Relaxed structures: Zn3GaAl12

One point defect at a time was put into Zn3GaAl12: Al vacancy (site 3 of 5); Ga-on-Al antisite (site 5 of 5); Zn vacancy (site 1 of 2). The perfect cell has 32 atoms. Its lattice was held, and the atoms relaxed.

Zn3GaAl12 (P4/mmm), relaxed in r2SCAN (VASP):
{"group": "P4/mmm", "cell": {"a": 3.974, "c": 15.934}, "sites": [["Al", "1c", 0.5, 0.5, 0], ["Al", "1d", 0.5, 0.5, 0.5], ["Al", "2h", 0.5, 0.5, 0.2488], ["Al", "4i", 0, 0.5, 0.1242], ["Al", "4i", 0, 0.5, 0.3731], ["Ga", "1b", 0, 0, 0.5], ["Zn", "1a", 0, 0, 0], ["Zn", "2g", 0, 0, 0.2499]]}

Zn3GaAl12 (P4/mmm), relaxed in PBEsol (VASP):
{"group": "P4/mmm", "cell": {"a": 3.99, "c": 15.995}, "sites": [["Al", "1c", 0.5, 0.5, 0], ["Al", "1d", 0.5, 0.5, 0.5], ["Al", "2h", 0.5, 0.5, 0.2487], ["Al", "4i", 0, 0.5, 0.1242], ["Al", "4i", 0, 0.5, 0.373], ["Ga", "1b", 0, 0, 0.5], ["Zn", "1a", 0, 0, 0], ["Zn", "2g", 0, 0, 0.2498]]}

A neutral Al vacancy (site 3 of 5) in Zn3GaAl12 (P4/mmm), 32-atom cell, relaxed in r2SCAN (VASP):
{"group": "I4mm", "cell": {"a": 5.62, "c": 31.869}, "sites": [["Al", "2a", 0, 0, 0.0009], ["Al", "2a", 0, 0, 0.2495], ["Al", "2a", 0, 0, 0.3751], ["Al", "2a", 0, 0, 0.5026], ["Al", "2a", 0, 0, 0.6248], ["Al", "2a", 0, 0, 0.7475], ["Al", "2a", 0, 0, 0.8757], ["Al", "8c", 0.245, 0.245, 0.1845], ["Al", "8c", 0.2455, 0.2455, 0.0647], ["Al", "8c", 0.2492, 0.2492, 0.4382], ["Al", "8c", 0.2493, 0.2493, 0.8127], ["Ga", "4b", 0, 0.5, 0.2495], ["Zn", "4b", 0, 0.5, 0.0006], ["Zn", "4b", 0, 0.5, 0.125], ["Zn", "4b", 0, 0.5, 0.3746]]}

A neutral Al vacancy (site 3 of 5) in Zn3GaAl12 (P4/mmm), 32-atom cell, relaxed in PBEsol (VASP):
{"group": "I4mm", "cell": {"a": 5.643, "c": 31.991}, "sites": [["Al", "2a", 0, 0, 0.0009], ["Al", "2a", 0, 0, 0.2495], ["Al", "2a", 0, 0, 0.3751], ["Al", "2a", 0, 0, 0.503], ["Al", "2a", 0, 0, 0.6248], ["Al", "2a", 0, 0, 0.7471], ["Al", "2a", 0, 0, 0.8758], ["Al", "8c", 0.2441, 0.2441, 0.1841], ["Al", "8c", 0.2446, 0.2446, 0.0651], ["Al", "8c", 0.249, 0.249, 0.4383], ["Al", "8c", 0.2491, 0.2491, 0.8126], ["Ga", "4b", 0, 0.5, 0.2492], ["Zn", "4b", 0, 0.5, 0.0007], ["Zn", "4b", 0, 0.5, 0.125], ["Zn", "4b", 0, 0.5, 0.3746]]}

A neutral Ga-on-Al antisite (site 5 of 5) in Zn3GaAl12 (P4/mmm), 32-atom cell, relaxed in r2SCAN (VASP):
32
Lattice="-3.9737 3.9737 0 -3.9737 -3.9737 0 3.9737 0 15.9344" pbc="T T T"
Al -3.974 -1.987 1.983
Al -5.961 0 1.97
Al -1.987 0 1.97
Al -3.974 1.987 1.953
Zn -3.974 0.036 3.948
Zn 0 -0.036 3.948
Al -1.983 -1.987 3.953
Al -1.991 1.987 3.953
Ga -3.974 -1.987 5.911
Al -5.961 0 5.954
Al -1.987 0 5.954
Al -3.974 1.987 5.954
Al -1.997 -1.987 7.979
Ga -3.974 0.018 8.004
Ga 0 -0.018 8.004
Al -1.976 1.987 7.979
Al 0 -1.987 9.999
Al -1.987 0 10.002
Al 1.987 0 10.002
Al 0 1.987 9.998
Al -1.988 -1.987 11.974
Zn -3.974 -0.002 11.961
Zn 0 0.002 11.961
Al -1.985 1.987 11.974
Al 0 -1.987 13.949
Al -1.987 0 13.955
Al 1.987 0 13.955
Al 0 1.987 13.96
Zn 0 -3.963 15.925
Al -1.983 -1.987 15.931
Al 1.983 -1.987 15.931
Zn 0 -0.011 15.925

A neutral Ga-on-Al antisite (site 5 of 5) in Zn3GaAl12 (P4/mmm), 32-atom cell, relaxed in PBEsol (VASP):
32
Lattice="-3.9902 3.9902 0 -3.9902 -3.9902 0 3.9902 0 15.9953" pbc="T T T"
Al -3.99 -1.995 1.993
Al -5.985 0 1.982
Al -1.995 0 1.982
Al -3.99 1.995 1.968
Al -1.992 -1.995 3.972
Zn -3.99 0.027 3.971
Zn 0 -0.027 3.971
Al -1.999 1.995 3.972
Ga -3.99 -1.995 5.938
Al -5.985 0 5.975
Al -1.995 0 5.975
Al -3.99 1.995 5.975
Al -2.009 -1.995 8.005
Ga -3.99 0.019 8.026
Ga 0 -0.019 8.026
Al -1.981 1.995 8.005
Al 0 -1.995 10.034
Al -1.995 0 10.038
Al 1.995 0 10.038
Al 0 1.995 10.035
Al -1.996 -1.995 12.019
Zn -3.99 -0.002 12.003
Zn 0 0.002 12.003
Al -1.995 1.995 12.019
Al 0 -1.995 14.002
Al -1.995 0 14.007
Al 1.995 0 14.007
Al 0 1.995 14.011
Zn 0 -3.986 15.989
Al -1.99 -1.995 15.993
Al 1.99 -1.995 15.993
Zn 0 -0.005 15.989

A neutral Zn vacancy (site 1 of 2) in Zn3GaAl12 (P4/mmm), 32-atom cell, relaxed in r2SCAN (VASP):
{"group": "I4/mmm", "cell": {"a": 5.62, "c": 31.869}, "sites": [["Al", "4c", 0, 0.5, 0], ["Al", "4d", 0, 0.5, 0.25], ["Al", "8g", 0, 0.5, 0.1243], ["Al", "16m", 0.2454, 0.2454, 0.061], ["Al", "16m", 0.2483, 0.2483, 0.3136], ["Ga", "4e", 0, 0, 0.2493], ["Zn", "2b", 0, 0, 0.5], ["Zn", "4e", 0, 0, 0.1262], ["Zn", "4e", 0, 0, 0.3774]]}

A neutral Zn vacancy (site 1 of 2) in Zn3GaAl12 (P4/mmm), 32-atom cell, relaxed in PBEsol (VASP):
{"group": "I4/mmm", "cell": {"a": 5.643, "c": 31.991}, "sites": [["Al", "4c", 0, 0.5, 0], ["Al", "4d", 0, 0.5, 0.25], ["Al", "8g", 0, 0.5, 0.1241], ["Al", "16m", 0.2451, 0.2451, 0.0609], ["Al", "16m", 0.2482, 0.2482, 0.3137], ["Ga", "4e", 0, 0, 0.2493], ["Zn", "2b", 0, 0, 0.5], ["Zn", "4e", 0, 0, 0.1262], ["Zn", "4e", 0, 0, 0.3776]]}
